Relaxed structures: NaKInGaF6

Shear strain was applied to NaKInGaF6 between [001] and [110]. The strain is the decrease of the right angle between them, in hundredths of a radian. Only the atoms relaxed in the strained cells.

NaKInGaF6 (F-43m), relaxed in HSE06 (our DFT code):
{"group": "F-43m", "cell": {"a": 8.406}, "sites": [["F", "24f", 0, 0, 0.2735], ["Ga", "4b", 0, 0, 0.5], ["In", "4d", 0.25, 0.25, 0.75], ["K", "4c", 0.25, 0.25, 0.25], ["Na", "4a", 0, 0, 0]]}

NaKInGaF6 (F-43m), relaxed in r2SCAN+D3(BJ)-ATM (our DFT code):
{"group": "F-43m", "cell": {"a": 8.278}, "sites": [["F", "24f", 0, 0, 0.2708], ["Ga", "4b", 0, 0, 0.5], ["In", "4d", 0.25, 0.25, 0.75], ["K", "4c", 0.25, 0.25, 0.25], ["Na", "4a", 0, 0, 0]]}

NaKInGaF6 (F-43m), relaxed in M06-SX (VASP):
{"group": "F-43m", "cell": {"a": 8.341}, "sites": [["F", "24f", 0, 0, 0.2713], ["Ga", "4b", 0, 0, 0.5], ["In", "4d", 0.25, 0.25, 0.75], ["K", "4c", 0.25, 0.25, 0.25], ["Na", "4a", 0, 0, 0]]}

NaKInGaF6 (F-43m), relaxed in rev-vdW-DF2 (CP2K):
{"group": "F-43m", "cell": {"a": 8.41}, "sites": [["F", "24f", 0, 0, 0.2703], ["Ga", "4b", 0, 0, 0.5], ["In", "4d", 0.25, 0.25, 0.75], ["K", "4c", 0.25, 0.25, 0.25], ["Na", "4a", 0, 0, 0]]}

NaKInGaF6 (F-43m), +1.5% shear strain between [001] and [110], relaxed in HSE06 (our DFT code):
{"group": "Cm", "cell": {"a": 10.223, "b": 5.944, "c": 5.945, "beta": 124.69}, "sites": [["F", "2a", 0.2265, 0.5, 0.7221], ["F", "2a", 0.2735, 0, 0.2747], ["F", "4b", 0.0015, 0.2741, 0.2739], ["F", "4b", 0.4987, 0.227, 0.7242], ["Ga", "2a", 0.5, 0, 0.4998], ["In", "2a", 0.2498, 0.5, 0.2555], ["K", "2a", 0.2499, 0, 0.7509], ["Na", "2a", 0.4999, 0.5, 0.0007]]}

NaKInGaF6 (F-43m), +1.5% shear strain between [001] and [110], relaxed in PBEsol (our DFT code):
{"group": "Cm", "cell": {"a": 10.126, "b": 5.888, "c": 5.888, "beta": 124.69}, "sites": [["F", "2a", 0.229, 0.5, 0.728], ["F", "2a", 0.2711, 0, 0.2767], ["F", "4b", 0.0016, 0.2703, 0.2741], ["F", "4b", 0.4982, 0.228, 0.7287], ["Ga", "2a", 0.0001, 0.5, 0.5004], ["In", "2a", 0.25, 0, 0.7414], ["K", "2a", 0.25, 0.5, 0.2487], ["Na", "2a", 0, 0, 0.9992]]}

NaKInGaF6 (F-43m), +1.5% shear strain between [001] and [110], relaxed in r2SCAN (our DFT code):
{"group": "Cm", "cell": {"a": 10.105, "b": 5.876, "c": 5.876, "beta": 124.69}, "sites": [["F", "2a", 0.2286, 0.5, 0.7228], ["F", "2a", 0.2714, 0, 0.2725], ["F", "4b", 0.0018, 0.2724, 0.2717], ["F", "4b", 0.4983, 0.2294, 0.7255], ["Ga", "2a", 0.4999, 0, 0.4997], ["In", "2a", 0.2499, 0.5, 0.2579], ["K", "2a", 0.25, 0, 0.7517], ["Na", "2a", 0.4999, 0.5, 0.0009]]}

NaKInGaF6 (F-43m), +1.5% shear strain between [001] and [110], relaxed in r2SCAN+D3(BJ)-ATM (our DFT code):
{"group": "Cm", "cell": {"a": 10.067, "b": 5.854, "c": 5.854, "beta": 124.69}, "sites": [["F", "2a", 0.2292, 0.5, 0.724], ["F", "2a", 0.2708, 0, 0.2721], ["F", "4b", 0.0017, 0.2717, 0.2713], ["F", "4b", 0.4984, 0.2299, 0.7265], ["Ga", "2a", 0.4999, 0, 0.4999], ["In", "2a", 0.2499, 0.5, 0.2563], ["K", "2a", 0.25, 0, 0.7515], ["Na", "2a", 0.4999, 0.5, 0.0007]]}

NaKInGaF6 (F-43m), +3% shear strain between [001] and [110], relaxed in HSE06 (our DFT code):
{"group": "Cm", "cell": {"a": 10.15, "b": 5.944, "c": 5.945, "beta": 124.11}, "sites": [["F", "2a", 0.2266, 0.5, 0.7185], ["F", "2a", 0.2735, 0, 0.2754], ["F", "4b", 0.0033, 0.2748, 0.2747], ["F", "4b", 0.4972, 0.2274, 0.722], ["Ga", "2a", 0.4999, 0, 0.4996], ["In", "2a", 0.2495, 0.5, 0.2602], ["K", "2a", 0.2497, 0, 0.7516], ["Na", "2a", 0.4998, 0.5, 0.0012]]}

NaKInGaF6 (F-43m), +3% shear strain between [001] and [110], relaxed in PBEsol (our DFT code):
{"group": "Cm", "cell": {"a": 10.054, "b": 5.888, "c": 5.888, "beta": 124.11}, "sites": [["F", "2a", 0.229, 0.5, 0.727], ["F", "2a", 0.2711, 0, 0.2812], ["F", "4b", 0.0031, 0.2697, 0.2766], ["F", "4b", 0.4966, 0.2273, 0.7282], ["Ga", "2a", 0.0003, 0.5, 0.5007], ["In", "2a", 0.2499, 0, 0.7351], ["K", "2a", 0.2502, 0.5, 0.2479], ["Na", "2a", 0.0002, 0, 0.9986]]}

NaKInGaF6 (F-43m), +3% shear strain between [001] and [110], relaxed in r2SCAN (our DFT code):
{"group": "Cm", "cell": {"a": 10.033, "b": 5.876, "c": 5.876, "beta": 124.11}, "sites": [["F", "2a", 0.2286, 0.5, 0.7182], ["F", "2a", 0.2713, 0, 0.2734], ["F", "4b", 0.0037, 0.2732, 0.2724], ["F", "4b", 0.4968, 0.23, 0.723], ["Ga", "2a", 0.4997, 0, 0.4995], ["In", "2a", 0.2497, 0.5, 0.2637], ["K", "2a", 0.2498, 0, 0.753], ["Na", "2a", 0.4998, 0.5, 0.0015]]}

NaKInGaF6 (F-43m), +3% shear strain between [001] and [110], relaxed in r2SCAN+D3(BJ)-ATM (our DFT code):
{"group": "Cm", "cell": {"a": 9.995, "b": 5.854, "c": 5.854, "beta": 124.11}, "sites": [["F", "2a", 0.2292, 0.5, 0.7195], ["F", "2a", 0.2708, 0, 0.2732], ["F", "4b", 0.0034, 0.2725, 0.2719], ["F", "4b", 0.497, 0.2305, 0.7242], ["Ga", "2a", 0.4998, 0, 0.4997], ["In", "2a", 0.2498, 0.5, 0.2614], ["K", "2a", 0.2498, 0, 0.7527], ["Na", "2a", 0.4998, 0.5, 0.0012]]}

NaKInGaF6 (F-43m), +3% shear strain between [001] and [110], relaxed in rev-vdW-DF2 (CP2K):
{"group": "Cm", "cell": {"a": 10.155, "b": 5.947, "c": 5.948, "beta": 124.11}, "sites": [["F", "2a", 0.2296, 0.5, 0.7292], ["F", "2a", 0.2705, 0, 0.2657], ["F", "4b", 0.0064, 0.2704, 0.2765], ["F", "4b", 0.4939, 0.2302, 0.7228], ["Ga", "2a", 0.4999, 0, 0.5001], ["In", "2a", 0.2505, 0.5, 0.2554], ["K", "2a", 0.2492, 0, 0.7494], ["Na", "2a", 0.4997, 0.5, 0.0018]]}

NaKInGaF6 (F-43m), +4.5% shear strain between [001] and [110], relaxed in HSE06 (our DFT code):
{"group": "Cm", "cell": {"a": 10.078, "b": 5.944, "c": 5.946, "beta": 123.54}, "sites": [["F", "2a", 0.2266, 0.5, 0.715], ["F", "2a", 0.2735, 0, 0.2764], ["F", "4b", 0.005, 0.2753, 0.2755], ["F", "4b", 0.496, 0.2277, 0.7202], ["Ga", "2a", 0.4997, 0, 0.4995], ["In", "2a", 0.2493, 0.5, 0.2641], ["K", "2a", 0.2493, 0, 0.7518], ["Na", "2a", 0.4996, 0.5, 0.0016]]}

NaKInGaF6 (F-43m), +4.5% shear strain between [001] and [110], relaxed in PBEsol (our DFT code):
{"group": "Cm", "cell": {"a": 9.982, "b": 5.888, "c": 5.889, "beta": 123.54}, "sites": [["F", "2a", 0.2291, 0.5, 0.7261], ["F", "2a", 0.2711, 0, 0.2845], ["F", "4b", 0.0046, 0.2693, 0.2786], ["F", "4b", 0.4949, 0.2268, 0.7273], ["Ga", "2a", 0.0005, 0.5, 0.5009], ["In", "2a", 0.2496, 0, 0.7308], ["K", "2a", 0.2504, 0.5, 0.2477], ["Na", "2a", 0.0003, 0, 0.9982]]}

NaKInGaF6 (F-43m), +4.5% shear strain between [001] and [110], relaxed in r2SCAN (our DFT code):
{"group": "Cm", "cell": {"a": 9.961, "b": 5.876, "c": 5.877, "beta": 123.54}, "sites": [["F", "2a", 0.2287, 0.5, 0.7145], ["F", "2a", 0.2713, 0, 0.2743], ["F", "4b", 0.0056, 0.2739, 0.2733], ["F", "4b", 0.4953, 0.2304, 0.721], ["Ga", "2a", 0.4995, 0, 0.4993], ["In", "2a", 0.2496, 0.5, 0.2676], ["K", "2a", 0.2496, 0, 0.7537], ["Na", "2a", 0.4996, 0.5, 0.0019]]}

NaKInGaF6 (F-43m), +4.5% shear strain between [001] and [110], relaxed in r2SCAN+D3(BJ)-ATM (our DFT code):
{"group": "Cm", "cell": {"a": 9.924, "b": 5.854, "c": 5.855, "beta": 123.54}, "sites": [["F", "2a", 0.2292, 0.5, 0.7157], ["F", "2a", 0.2707, 0, 0.2743], ["F", "4b", 0.0052, 0.2732, 0.2728], ["F", "4b", 0.4956, 0.2308, 0.7223], ["Ga", "2a", 0.4996, 0, 0.4996], ["In", "2a", 0.2496, 0.5, 0.2651], ["K", "2a", 0.2496, 0, 0.7536], ["Na", "2a", 0.4995, 0.5, 0.0016]]}

NaKInGaF6 (F-43m), +4.5% shear strain between [001] and [110], relaxed in M06-SX (VASP):
{"group": "Cm", "cell": {"a": 9.999, "b": 5.898, "c": 5.899, "beta": 123.54}, "sites": [["F", "2a", 0.2287, 0.5, 0.7196], ["F", "2a", 0.2713, 0, 0.2763], ["F", "4b", 0.0036, 0.2723, 0.2738], ["F", "4b", 0.4966, 0.2295, 0.7243], ["Ga", "2a", 0.4999, 0, 0.5003], ["In", "2a", 0.2504, 0.5, 0.2553], ["K", "2a", 0.2495, 0, 0.7514], ["Na", "2a", 0.4998, 0.5, 0.0007]]}
